Crystal record: Hf4Ge4Se3S (I4mm)

Hf4Ge4Se3S was built from HfGeSe (P4/nmm) by replacing 25% of the Se by S in an ordered pattern.

How was it computed?
Our DFT code relaxed the cell in r2SCAN, with our DFT code's soft PAW datasets, plane waves to 500 eV, Gaussian smearing of 0.1 eV. A copy was also relaxed with PBEsol (our DFT code) and the machine-learned potential PET-OMat-S.

Computing times, on virtual CPUs of a shared AMD EPYC server
Method | k-points | One run
r2SCAN (our DFT code) | 6×6×6 | 2.2 min on 1 CPU
PBEsol (our DFT code) | 6×6×6 | 96 s on 1 CPU
MVS (VASP) | 6×6×6 | not given
HISS (our DFT code) | 6×6×6 | 93 s on 12 CPUs
HSE06 (our DFT code) | 6×6×6 | 96 s on 12 CPUs
PET-OMat-S | n/a | under 1 s on 1 CPU
One run is the wall time to compute the 12-atom cell from scratch, at fixed geometry with those k-points, plus any analysis of its bands, orbitals and charges, which differs between methods.

The formation energy's elemental references include the S8 molecule.

Where are the atoms?
The crystal is tetragonal (I4mm). Its primitive cell in POSCAR format:
Hf4Ge4Se3S
1.0
-3.6904 3.6904 0
-3.6904 -3.6904 0
3.6904 0 8.1412
Ge S Se Hf
4 1 3 4
Direct
0.9994 0.9994 0.9992
0.4999 0.4999 0.9992
0.9994 0.4999 0.9992
0.4999 0.9994 0.9992
0.0632 0.0632 0.6264
0.5596 0.5596 0.6192
0.4402 0.9402 0.3804
0.9402 0.4402 0.3804
0.8823 0.8823 0.2646
0.3803 0.3803 0.2607
0.6178 0.1178 0.7357
0.1178 0.6178 0.7357

What does the calculation predict?
Property | Method and value
Formation energy (eV/atom) | r2SCAN gives −1.080, PBEsol gives −1.054, PET-OMat-S gives −0.953
Volume per atom (Å³) | r2SCAN gives 18.48, PBEsol gives 17.98, PET-OMat-S gives 18.66
Bulk modulus (GPa) | PBEsol gives 125, PET-OMat-S gives 111
Shear modulus (GPa) | PBEsol gives 82, PET-OMat-S gives 70

It has no band gap in r2SCAN.

What is known of its stability?
At 0 K, r2SCAN finds no imaginary vibration at the zone centre. Its r2SCAN energy of mixing from HfGeSe and HfGeS in the P4/nmm structure is +9 meV/atom.